Relaxed structures: HfO2

Hydrostatic pressure was applied to HfO2. The atoms and the lattice relaxed at each pressure.

HfO2 (P42/mnm), at 3 GPa, relaxed in PBE (VASP):
{"group": "P4_2/mnm", "cell": {"a": 4.833, "c": 3.215}, "sites": [["Hf", "2a", 0, 0, 0], ["O", "4f", 0.195, 0.805, 0.5]]}

HfO2 (P42/mnm), at 6 GPa, relaxed in PBE (VASP):
{"group": "P4_2/mnm", "cell": {"a": 4.808, "c": 3.207}, "sites": [["Hf", "2a", 0, 0, 0], ["O", "4f", 0.1951, 0.8049, 0.5]]}

HfO2 (P42/mnm), at 12 GPa, relaxed in PBE (VASP):
{"group": "P4_2/mnm", "cell": {"a": 4.762, "c": 3.191}, "sites": [["Hf", "2a", 0, 0, 0], ["O", "4f", 0.1953, 0.8047, 0.5]]}
